Relaxed structures: PdGeO2

Biaxial strain was applied to PdGeO2 in the (0001) plane. Positive strain is tensile. Indices refer to the conventional cell of the ordered crystal (R-3m). The atoms and the rest of the lattice relaxed, so that the only stress is the imposed one.

PdGeO2 (R-3m), unstable to distortion according to a learned potential, relaxed in PBEsol (VASP):
{"group": "R-3m", "cell": {"a": 2.979, "c": 18.789}, "sites": [["Ge", "3b", 0, 0, 0.5], ["O", "6c", 0, 0, 0.1121], ["Pd", "3a", 0, 0, 0]]}

PdGeO2 (R-3m), -2.4% biaxial strain in the (0001) plane, relaxed in PBEsol (VASP):
{"group": "R-3m", "cell": {"a": 2.907, "c": 19.285}, "sites": [["Ge", "3b", 0, 0, 0.5], ["O", "6c", 0, 0, 0.1129], ["Pd", "3a", 0, 0, 0]]}

PdGeO2 (R-3m), -1.2% biaxial strain in the (0001) plane, relaxed in PBEsol (VASP):
{"group": "R-3m", "cell": {"a": 2.943, "c": 18.997}, "sites": [["Ge", "3b", 0, 0, 0.5], ["O", "6c", 0, 0, 0.1123], ["Pd", "3a", 0, 0, 0]]}

PdGeO2 (R-3m), +1.2% biaxial strain in the (0001) plane, relaxed in PBEsol (VASP):
{"group": "R-3m", "cell": {"a": 3.015, "c": 18.61}, "sites": [["Ge", "3b", 0, 0, 0.5], ["O", "6c", 0, 0, 0.1121], ["Pd", "3a", 0, 0, 0]]}

PdGeO2 (R-3m), +2.4% biaxial strain in the (0001) plane, relaxed in PBEsol (VASP):
{"group": "R-3m", "cell": {"a": 3.05, "c": 18.45}, "sites": [["Ge", "3b", 0, 0, 0.5], ["O", "6c", 0, 0, 0.1122], ["Pd", "3a", 0, 0, 0]]}

PdGeO2 (R-3m), +2.4% biaxial strain in the (0001) plane, other dimensions held, relaxed in PBEsol (VASP):
{"group": "R-3m", "cell": {"a": 3.05, "c": 18.789}, "sites": [["Ge", "3b", 0, 0, 0.5], ["O", "6c", 0, 0, 0.1123], ["Pd", "3a", 0, 0, 0]]}
